Relaxed structures: Pb2Cd3SeTe4

In Pb2Cd3SeTe4, every Pb atom was replaced by Mg or Sn. Each began in the structure of Pb2Cd3SeTe4, and the atoms and the lattice relaxed within its symmetry.

Mg2Cd3SeTe4 (I4mm), unstable to distortion according to a learned potential, relaxed in PBEsol (VASP):
{"group": "I4mm", "cell": {"a": 4.164, "c": 29.645}, "sites": [["Cd", "2a", 0, 0, 0.2006], ["Cd", "2a", 0, 0, 0.4016], ["Cd", "2a", 0, 0, 0.6064], ["Mg", "2a", 0, 0, 0.7922], ["Mg", "2a", 0, 0, 0.9981], ["Se", "2a", 0, 0, 0.7015], ["Te", "2a", 0, 0, 0.101], ["Te", "2a", 0, 0, 0.2983], ["Te", "2a", 0, 0, 0.5024], ["Te", "2a", 0, 0, 0.8978]]}

Sn2Cd3SeTe4 (I4mm), unstable to distortion according to a learned potential, relaxed in PBEsol (VASP):
{"group": "I4mm", "cell": {"a": 4.299, "c": 29.957}, "sites": [["Cd", "2a", 0, 0, 0.2001], ["Cd", "2a", 0, 0, 0.4009], ["Cd", "2a", 0, 0, 0.6047], ["Se", "2a", 0, 0, 0.6988], ["Sn", "2a", 0, 0, 0.7924], ["Sn", "2a", 0, 0, 0.9998], ["Te", "2a", 0, 0, 0.1046], ["Te", "2a", 0, 0, 0.2974], ["Te", "2a", 0, 0, 0.503], ["Te", "2a", 0, 0, 0.8984]]}
